Relaxed structures: La2CrFeO6

A uniaxial stress strained La2CrFeO6 along [0001]. Positive strain is tensile. The atoms and the rest of the lattice relaxed, so that the only stress is the imposed one.

La2CrFeO6 (R-3), spin-polarized, not the ground state, relaxed in PBE (VASP):
{"group": "R-3", "cell": {"a": 5.609, "c": 13.396}, "sites": [["Cr", "3a", 0, 0, 0], ["Fe", "3b", 0, 0, 0.5], ["La", "6c", 0, 0, 0.2494], ["O", "18f", 0.0044, 0.5727, 0.7495]]}

La2CrFeO6 (R-3), -1% uniaxial strain along [0001], spin-polarized, not the ground state, relaxed in PBE (VASP):
{"group": "R-3", "cell": {"a": 5.624, "c": 13.262}, "sites": [["Cr", "3a", 0, 0, 0], ["Fe", "3b", 0, 0, 0.5], ["La", "6c", 0, 0, 0.2494], ["O", "18f", 0.0046, 0.5734, 0.7495]]}

La2CrFeO6 (R-3), -2% uniaxial strain along [0001], spin-polarized, not the ground state, relaxed in PBE (VASP):
{"group": "R-3", "cell": {"a": 5.639, "c": 13.128}, "sites": [["Cr", "3a", 0, 0, 0], ["Fe", "3b", 0, 0, 0.5], ["La", "6c", 0, 0, 0.2494], ["O", "18f", 0.0048, 0.5743, 0.7495]]}

La2CrFeO6 (R-3), -3% uniaxial strain along [0001], spin-polarized, not the ground state, relaxed in PBE (VASP):
{"group": "R-3", "cell": {"a": 5.655, "c": 12.994}, "sites": [["Cr", "3a", 0, 0, 0], ["Fe", "3b", 0, 0, 0.5], ["La", "6c", 0, 0, 0.2494], ["O", "18f", 0.0051, 0.5751, 0.7496]]}

La2CrFeO6 (R-3), -3% uniaxial strain along [0001], other dimensions held, spin-polarized, not the ground state, relaxed in PBE (VASP):
{"group": "R-3", "cell": {"a": 5.609, "c": 12.994}, "sites": [["Cr", "3a", 0, 0, 0], ["Fe", "3b", 0, 0, 0.5], ["La", "6c", 0, 0, 0.2516], ["O", "18f", 0.0015, 0.4341, 0.2498]]}
